Monoclinic C10H8BrP3O2 from first principles

C10H8BrP3O2 was derived from C10H8BrN3O2 (P21/m) by replacing N by P.

r2SCAN+D3(BJ): meta-GGA DFT (our DFT code), gave the structure
HSE06+D3(BJ): hybrid DFT (our DFT code), at the r2SCAN+D3(BJ) geometry

Computing times, on virtual CPUs of a shared AMD EPYC server
Method | k-points | One run
r2SCAN+D3(BJ) (our DFT code) | 3×3×2 | 43 s on 2 CPUs
r2SCAN+D3(BJ) (VASP) | 3×3×2 | not given
r2SCAN+rVV10 (VASP) | 3×3×2 | not given
TASK (VASP) | 3×3×2 | not given
B1WC (VASP) | 2×2×1 | not given
HSE06+D3(BJ) (our DFT code) | 3×3×2 | 97 s on 4 CPUs
One run is the wall time to compute the 48-atom cell from scratch, at fixed geometry with those k-points, plus any analysis of its bands, orbitals and charges, which differs between methods. Semilocal runs correct the energies, forces and stresses of HSE06+D3(BJ) (our DFT code) for a coarse k-mesh, and a single run's time leaves them out.

An atom moved by 1.0 Å as the cell relaxed, so its bonds may not be those that it was built with. A machine-learned potential finds that this structure, once disturbed, distorts and gains at least 18 meV per atom. The formation energy's elemental references include the Br2 molecule, diamond-cubic C and orthorhombic P. The HSE06+D3(BJ) k-mesh is coarse, which can put its gap about 0.05 eV off.

data_C10H8BrP3O2
_symmetry_space_group_name_H-M 'P21/m'
_symmetry_Int_Tables_number 11
_cell_length_a 7.781
_cell_length_b 7.144
_cell_length_c 11.877
_cell_angle_alpha 90
_cell_angle_beta 100.9
_cell_angle_gamma 90
loop_
_atom_site_label
_atom_site_fract_x
_atom_site_fract_y
_atom_site_fract_z
H1 0.0719 0.0518 0.2311
H2 0.8339 0.0503 0.0615
H3 0.2807 0.25 0.0264
H4 0.2882 0.25 0.7005
H5 0.4655 0.1281 0.7838
C1 0.0865 0.75 0.2413
C2 0.0199 0.5793 0.1936
C3 0.1134 0.081 0.9021
C4 0.1791 0.25 0.9503
C5 0.5208 0.25 0.6282
C6 0.4299 0.25 0.7287
C7 0.6066 0.25 0.4238
C8 0.2304 0.75 0.5022
P1 0.2575 0.75 0.3634
P2 0.4161 0.25 0.4865
P3 0.568 0.25 0.2758
O1 0.7179 0.25 0.2176
O2 0.3813 0.25 0.2225
Br1 0.0054 0.75 0.5381

At 0 K, rVV10 in our DFT code finds it unstable, with imaginary vibration at the zone centre (down to 76i cm⁻¹).

Band gap (eV): r2SCAN+D3(BJ) gives 2.53, HSE06+D3(BJ) gives 3.11
Formation energy (eV/atom): r2SCAN+D3(BJ) gives −0.155
Volume per atom (Å³): r2SCAN+D3(BJ) gives 13.50
Harmonic-mean electron mass (m_e): r2SCAN+D3(BJ) gives 2.264, HSE06+D3(BJ) gives 2.143

In r2SCAN+D3(BJ) the gap is indirect; the valence edge is mainly P p and C p; the conduction edge is mainly P p and C p. The machine-learned potential MACE-MPA-0+D3(BJ) has no result, as it relaxes the crystal to another structure.